Relaxed structures: MoN

In MoN, every Mo atom was replaced by Ti, V or W. Each began in the structure of MoN, and the atoms and the lattice relaxed within its symmetry.

WN (P63mc), relaxed in PBE (CP2K):
{"group": "P6_3mc", "cell": {"a": 5.701, "c": 5.763}, "sites": [["N", "2b", "1/3", "2/3", 0.7187], ["N", "6c", 0.1669, 0.3338, 0.2487], ["W", "2a", 0, 0, 0.4876], ["W", "6c", 0.0182, 0.5091, 0.9915]]}

VN (P63mc), held on the lattice of MoN, relaxed in PBE (CP2K):
{"group": "P6_3mc", "cell": {"a": 5.742, "c": 5.672}, "sites": [["N", "2b", "1/3", "2/3", 0.7514], ["N", "6c", 0.1664, 0.3329, 0.2358], ["V", "2a", 0, 0, 0.4886], ["V", "6c", 0.0149, 0.5075, 0.9932]]}
